Relaxed structures: As2S3

A uniaxial stress strained As2S3 along [010]. Positive strain is tensile. The atoms and the rest of the lattice relaxed, so that the only stress is the imposed one.

As2S3 (P-1), +0.5% uniaxial strain along [010], relaxed in HSE06+D3 (VASP):
{"group": "P-1", "cell": {"a": 5.784, "b": 8.897, "c": 10.601, "alpha": 101.5, "beta": 104.94, "gamma": 90.0}, "sites": [["As", "2i", 0.0568, 0.1357, 0.6727], ["As", "2i", 0.1734, 0.8238, 0.8325], ["As", "2i", 0.3751, 0.677, 0.1686], ["As", "2i", 0.4079, 0.3642, 0.3262], ["S", "2i", 0.0785, 0.2738, 0.3698], ["S", "2i", 0.0952, 0.0743, 0.8739], ["S", "2i", 0.2411, 0.373, 0.7497], ["S", "2i", 0.256, 0.4266, 0.1254], ["S", "2i", 0.3135, 0.7739, 0.3708], ["S", "2i", 0.4812, 0.8731, 0.7514]]}

As2S3 (P-1), +0.5% uniaxial strain along [010], relaxed in rev-vdW-DF2 (VASP):
{"group": "P-1", "cell": {"a": 5.807, "b": 8.654, "c": 10.111, "alpha": 78.48, "beta": 77.51, "gamma": 89.73}, "sites": [["As", "2i", 0.0519, 0.1347, 0.3378], ["As", "2i", 0.1735, 0.8214, 0.1599], ["As", "2i", 0.3996, 0.685, 0.8352], ["As", "2i", 0.4009, 0.3657, 0.6702], ["S", "2i", 0.059, 0.2771, 0.6233], ["S", "2i", 0.0804, 0.0824, 0.1194], ["S", "2i", 0.2281, 0.3843, 0.256], ["S", "2i", 0.2647, 0.4259, 0.8863], ["S", "2i", 0.3257, 0.7762, 0.6178], ["S", "2i", 0.4882, 0.8847, 0.2438]]}

As2S3 (P-1), +0.5% uniaxial strain along [010], relaxed in r2SCAN+D3(BJ) (VASP):
{"group": "P-1", "cell": {"a": 5.741, "b": 8.85, "c": 10.326, "alpha": 102.22, "beta": 105.38, "gamma": 90.01}, "sites": [["As", "2i", 0.0534, 0.138, 0.6699], ["As", "2i", 0.1831, 0.8265, 0.836], ["As", "2i", 0.3777, 0.6733, 0.1636], ["As", "2i", 0.4057, 0.363, 0.3292], ["S", "2i", 0.0707, 0.2771, 0.3751], ["S", "2i", 0.0968, 0.0786, 0.8788], ["S", "2i", 0.2351, 0.3803, 0.7519], ["S", "2i", 0.2499, 0.4212, 0.1195], ["S", "2i", 0.325, 0.776, 0.3752], ["S", "2i", 0.4906, 0.8797, 0.752]]}

As2S3 (P-1), +1% uniaxial strain along [010], relaxed in HSE06+D3 (VASP):
{"group": "P-1", "cell": {"a": 5.774, "b": 8.941, "c": 10.625, "alpha": 101.59, "beta": 105.45, "gamma": 90.02}, "sites": [["As", "2i", 0.0583, 0.1365, 0.673], ["As", "2i", 0.1762, 0.8248, 0.8323], ["As", "2i", 0.3702, 0.6751, 0.1679], ["As", "2i", 0.408, 0.3639, 0.3267], ["S", "2i", 0.0788, 0.2737, 0.37], ["S", "2i", 0.0996, 0.0744, 0.8738], ["S", "2i", 0.2432, 0.3729, 0.7508], ["S", "2i", 0.2523, 0.4256, 0.1257], ["S", "2i", 0.3134, 0.7735, 0.3703], ["S", "2i", 0.4831, 0.8727, 0.7507]]}

As2S3 (P-1), +1% uniaxial strain along [010], relaxed in rev-vdW-DF2 (VASP):
{"group": "P-1", "cell": {"a": 5.793, "b": 8.697, "c": 10.122, "alpha": 78.39, "beta": 77.05, "gamma": 89.79}, "sites": [["As", "2i", 0.0527, 0.1353, 0.3373], ["As", "2i", 0.1761, 0.8227, 0.1599], ["As", "2i", 0.3955, 0.6827, 0.836], ["As", "2i", 0.4015, 0.365, 0.6696], ["S", "2i", 0.0591, 0.2769, 0.623], ["S", "2i", 0.0842, 0.0825, 0.1191], ["S", "2i", 0.229, 0.3843, 0.255], ["S", "2i", 0.2619, 0.4244, 0.886], ["S", "2i", 0.3264, 0.7761, 0.6183], ["S", "2i", 0.49, 0.8847, 0.2446]]}

As2S3 (P-1), +1% uniaxial strain along [010], relaxed in r2SCAN+D3(BJ) (VASP):
{"group": "P-1", "cell": {"a": 5.731, "b": 8.894, "c": 10.345, "alpha": 102.26, "beta": 105.93, "gamma": 90.04}, "sites": [["As", "2i", 0.0544, 0.1386, 0.6704], ["As", "2i", 0.1861, 0.8276, 0.8361], ["As", "2i", 0.3729, 0.6714, 0.1627], ["As", "2i", 0.4063, 0.3626, 0.3297], ["S", "2i", 0.0713, 0.2769, 0.3753], ["S", "2i", 0.1014, 0.0787, 0.879], ["S", "2i", 0.2368, 0.3802, 0.753], ["S", "2i", 0.2463, 0.4202, 0.1198], ["S", "2i", 0.3255, 0.7757, 0.3745], ["S", "2i", 0.4923, 0.8793, 0.7512]]}

As2S3 (P-1), +1.5% uniaxial strain along [010], relaxed in HSE06+D3 (VASP):
{"group": "P-1", "cell": {"a": 5.763, "b": 8.985, "c": 10.624, "alpha": 78.29, "beta": 74.5, "gamma": 89.97}, "sites": [["As", "2i", 0.0815, 0.6363, 0.3272], ["As", "2i", 0.1988, 0.3264, 0.1672], ["As", "2i", 0.3464, 0.1743, 0.8322], ["As", "2i", 0.3858, 0.8631, 0.6733], ["S", "2i", 0.0559, 0.7736, 0.6301], ["S", "2i", 0.1232, 0.5751, 0.1262], ["S", "2i", 0.2297, 0.9256, 0.8737], ["S", "2i", 0.2655, 0.8721, 0.2498], ["S", "2i", 0.2909, 0.2739, 0.6297], ["S", "2i", 0.4927, 0.6273, 0.7518]]}

As2S3 (P-1), +1.5% uniaxial strain along [010], relaxed in rev-vdW-DF2 (VASP):
{"group": "P-1", "cell": {"a": 5.778, "b": 8.74, "c": 10.133, "alpha": 78.29, "beta": 76.6, "gamma": 89.83}, "sites": [["As", "2i", 0.0537, 0.1358, 0.3369], ["As", "2i", 0.1788, 0.824, 0.1597], ["As", "2i", 0.3912, 0.6805, 0.8367], ["As", "2i", 0.4019, 0.3644, 0.6691], ["S", "2i", 0.0589, 0.2768, 0.6227], ["S", "2i", 0.0879, 0.0827, 0.1188], ["S", "2i", 0.2301, 0.3842, 0.254], ["S", "2i", 0.2588, 0.4229, 0.8857], ["S", "2i", 0.3269, 0.7759, 0.6187], ["S", "2i", 0.492, 0.8846, 0.2452]]}

As2S3 (P-1), +1.5% uniaxial strain along [010], relaxed in r2SCAN+D3(BJ) (VASP):
{"group": "P-1", "cell": {"a": 5.72, "b": 8.939, "c": 10.331, "alpha": 77.64, "beta": 74.13, "gamma": 89.94}, "sites": [["As", "2i", 0.0761, 0.6379, 0.3301], ["As", "2i", 0.2072, 0.3302, 0.162], ["As", "2i", 0.3521, 0.1712, 0.8364], ["As", "2i", 0.3851, 0.8608, 0.6706], ["S", "2i", 0.0489, 0.7755, 0.6259], ["S", "2i", 0.1238, 0.5805, 0.1201], ["S", "2i", 0.2259, 0.9211, 0.8792], ["S", "2i", 0.2568, 0.879, 0.2491], ["S", "2i", 0.3045, 0.2766, 0.6247], ["S", "2i", 0.4845, 0.62, 0.7537]]}

As2S3 (P-1), +1.5% uniaxial strain along [010], other dimensions held, relaxed in HSE06+D3 (VASP):
{"group": "P-1", "cell": {"a": 5.795, "b": 8.985, "c": 10.561, "alpha": 78.39, "beta": 75.8, "gamma": 89.94}, "sites": [["As", "2i", 0.0687, 0.1366, 0.3276], ["As", "2i", 0.1782, 0.8269, 0.1665], ["As", "2i", 0.3671, 0.6754, 0.831], ["As", "2i", 0.398, 0.3623, 0.6747], ["S", "2i", 0.0682, 0.2722, 0.6316], ["S", "2i", 0.1018, 0.0757, 0.1264], ["S", "2i", 0.2508, 0.3717, 0.2518], ["S", "2i", 0.2516, 0.4269, 0.8744], ["S", "2i", 0.2993, 0.7728, 0.6292], ["S", "2i", 0.4899, 0.8727, 0.2469]]}

As2S3 (P-1), +1.5% uniaxial strain along [010], other dimensions held, relaxed in rev-vdW-DF2 (VASP):
{"group": "P-1", "cell": {"a": 5.822, "b": 8.741, "c": 10.111, "alpha": 78.42, "beta": 77.87, "gamma": 89.66}, "sites": [["As", "2i", 0.0574, 0.1355, 0.3376], ["As", "2i", 0.1754, 0.824, 0.1593], ["As", "2i", 0.3961, 0.6831, 0.835], ["As", "2i", 0.3966, 0.3642, 0.671], ["S", "2i", 0.0549, 0.2762, 0.6247], ["S", "2i", 0.0838, 0.083, 0.1197], ["S", "2i", 0.2322, 0.3827, 0.2572], ["S", "2i", 0.2648, 0.4258, 0.8861], ["S", "2i", 0.3183, 0.775, 0.6186], ["S", "2i", 0.4913, 0.8839, 0.2436]]}

As2S3 (P-1), +1.5% uniaxial strain along [010], other dimensions held, relaxed in r2SCAN+D3(BJ) (VASP):
{"group": "P-1", "cell": {"a": 5.752, "b": 8.939, "c": 10.286, "alpha": 77.64, "beta": 75.63, "gamma": 89.9}, "sites": [["As", "2i", 0.0578, 0.1388, 0.3305], ["As", "2i", 0.1798, 0.8291, 0.1632], ["As", "2i", 0.3786, 0.6718, 0.8363], ["As", "2i", 0.4024, 0.3617, 0.6718], ["S", "2i", 0.0665, 0.2761, 0.6263], ["S", "2i", 0.0946, 0.0796, 0.1218], ["S", "2i", 0.2363, 0.379, 0.2492], ["S", "2i", 0.2548, 0.4215, 0.8805], ["S", "2i", 0.3182, 0.7749, 0.6252], ["S", "2i", 0.4918, 0.8789, 0.2465]]}
